CaMnTeSO8 (P3m1)

This crystal was modelled from CaMgS2O8 (P-3m1) by replacing 50% of the S by Te in an ordered pattern, then replacing Mg by Mn.

Method
r2SCAN: meta-GGA DFT (VASP), gave the structure
HSE06: hybrid DFT (VASP), at the r2SCAN geometry

Computing times, on virtual CPUs of a shared Intel Xeon server
Method | k-points | One run
r2SCAN (VASP) | 6×6×4 | not given
HSE06 (VASP) | 3×3×2 | not given
DD-r2SCANH (VASP) | 3×3×2 | not given
PBEsol+DMFT (w2dynamics) | 8×8×6 | 11 min on 8 CPUs
One run is the wall time to compute the 12-atom cell from scratch, at fixed geometry with those k-points, plus any analysis of its bands, orbitals and charges, which differs between methods. One run of DD-r2SCANH (VASP) leaves out the run for its permittivity. DMFT's k-points and times are for primitive cells, which can have fewer atoms, and one run covers its bands and all the iterations of its loop.

A machine-learned potential finds that this structure, once disturbed, distorts and gains at least 30 meV per atom. Spin-orbit coupling is left out of the properties listed below, though the crystal holds Te. The formation energy's elemental references include antiferromagnetic fcc Mn and the S8 molecule. The spins were started parallel, and another order may lie lower.

Structure
The crystal is trigonal (P3m1). Its primitive cell in fractional coordinates:
a, b, c = 5.498, 5.498, 6.634 Å; α, β, γ = 90°, 90°, 120°
O 0.3333 0.6667 0.9361
O 0.6667 0.3333 0.0121
O 0.1532 0.8468 0.2936
O 0.8149 0.1851 0.7185
O 0.1532 0.3064 0.2936
O 0.8149 0.6299 0.7185
O 0.6936 0.8468 0.2936
O 0.3701 0.1851 0.7185
Mn 0 0 0.5171
Te 0.3333 0.6667 0.2075
S 0.6667 0.3333 0.791
Ca 0 0 0

Properties
Property | Method and value
Band gap (eV) | r2SCAN gives 1.73, HSE06 gives 3.27
Formation energy (eV/atom) | r2SCAN gives −1.745
Spin moment per atom (μB) | r2SCAN gives 0.42, HSE06 gives 0.42
Volume per atom (Å³) | r2SCAN gives 14.47

In r2SCAN the valence edge is mainly Mn d and O p; the conduction edge is mainly O p and Te s. The hybrid DD-r2SCANH in the program VASP disagrees on the band gap, giving 4.69 eV. PBEsol in the program VASP disagrees on the band gap, giving 0.59 eV. TASK in the program GPAW has no result, as it didn't converge within the allowed steps. Dynamical mean-field theory (PBEsol+DMFT in w2dynamics; U = 6.8 eV and J = 0.76 eV on Mn d; a static U of 8 eV on O p and 3 eV on S p and 2 eV on Te p) describes the paramagnet at 600 K. Such results depend on U and J, and a gap is typically 0.6 eV off. The paramagnet is an insulator, whose states are 64% Mn d just below the gap and 2% just above. It has a gap of about 3.0 eV and unscreened d moments of up to 4.8 μB.

Stability
At 0 K, the machine-learned potential PET-OMat-S finds it unstable, with imaginary vibration at the zone centre (down to 156i cm⁻¹).